Relaxed structures: BeSiN2

In BeSiN2, every Be atom was replaced by Mg or Zn. Each began in the structure of BeSiN2, and the atoms and the lattice relaxed within its symmetry.

BeSiN2 (P-6m2), unstable to distortion according to a learned potential, relaxed in PBEsol (Quantum ESPRESSO):
{"group": "P-6m2", "cell": {"a": 2.917, "c": 5.126}, "sites": [["Be", "1a", 0, 0, 0], ["N", "1d", "1/3", "2/3", 0.5], ["N", "1e", "2/3", "1/3", 0], ["Si", "1b", 0, 0, 0.5]]}

MgSiN2 (P-6m2), unstable to distortion according to a learned potential, relaxed in PBEsol (Quantum ESPRESSO):
{"group": "P-6m2", "cell": {"a": 3.215, "c": 5.788}, "sites": [["Mg", "1a", 0, 0, 0], ["N", "1d", "1/3", "2/3", 0.5], ["N", "1e", "2/3", "1/3", 0], ["Si", "1b", 0, 0, 0.5]]}

ZnSiN2 (P-6m2), unstable to distortion according to a learned potential, relaxed in PBEsol (Quantum ESPRESSO):
{"group": "P-6m2", "cell": {"a": 3.127, "c": 5.393}, "sites": [["N", "1d", "1/3", "2/3", 0.5], ["N", "1e", "2/3", "1/3", 0], ["Si", "1b", 0, 0, 0.5], ["Zn", "1a", 0, 0, 0]]}
